Cd3SSeTe (P63mc)

The starting structure is that of CdSe (P6_3mc), with 1/3 of the Se replaced by Te and 1/3 of the Se replaced by S in one ordered arrangement.

How was it computed?
Structure relaxed by HSE06 in our DFT code. Relaxed separately: r2SCAN (our DFT code) and the machine-learned potential PET-OMAD-S.

Computing times, on virtual CPUs of a shared Intel Xeon server
Method | k-points | One run
HSE06 (our DFT code) | 6×6×1 | 3.9 min on 4 CPUs
r2SCAN (our DFT code) | 6×6×1 | 79 s on 4 CPUs
mBEEF (VASP) | 6×6×1 | not given
PET-OMAD-S | n/a | under 1 s on 1 CPU
One run is the wall time to compute the 12-atom cell from scratch, at fixed geometry with those k-points, plus any analysis of its bands, orbitals and charges, which differs between methods.

Spin-orbit coupling is left out of the properties listed below, though the crystal holds Te. The formation energy's elemental references include the S8 molecule.

Where are the atoms?
The crystal is hexagonal (P63mc). Its primitive cell in extended XYZ format, in Å:
12
Lattice="4.3835 0 0 -2.1917 -3.7962 0 0 0 -21.4895" pbc="T T T"
S 2.192 -1.265 -18.847
S 0 -2.531 -8.102
Se 2.192 -1.265 -11.512
Se 0 -2.531 -0.767
Cd 0 -2.531 -18.145
Cd 2.192 -1.265 -14.165
Cd 0 -2.531 -10.655
Cd 2.192 -1.265 -7.4
Cd 0 -2.531 -3.421
Cd 2.192 -1.265 -21.399
Te 0 -2.531 -15.302
Te 2.192 -1.265 -4.557

What is known of its stability?
At 0 K, PET-OMAD-S finds no imaginary vibration in a supercell of 48 atoms.

What does the calculation predict?
Property | HSE06 | r2SCAN | PET-OMAD-S
Band gap (eV) | 0.92 | 0.51 | n/a
Formation energy (eV/atom) | −0.682 | −0.683 | −0.494
Volume per atom (Å³) | 29.80 | 29.69 | 28.90
Bulk modulus (GPa) | n/a | n/a | 49
Harmonic-mean electron mass (m_e) | n/a | 0.105 | n/a
Harmonic-mean hole mass (m_e) | n/a | 0.34 | n/a

In HSE06 the gap is direct. PBEsol in our DFT code disagrees on the band gap, giving 0.02 eV. Local-orbital PBEsol in the program GPAW disagrees on the band gap, giving 0.03 eV.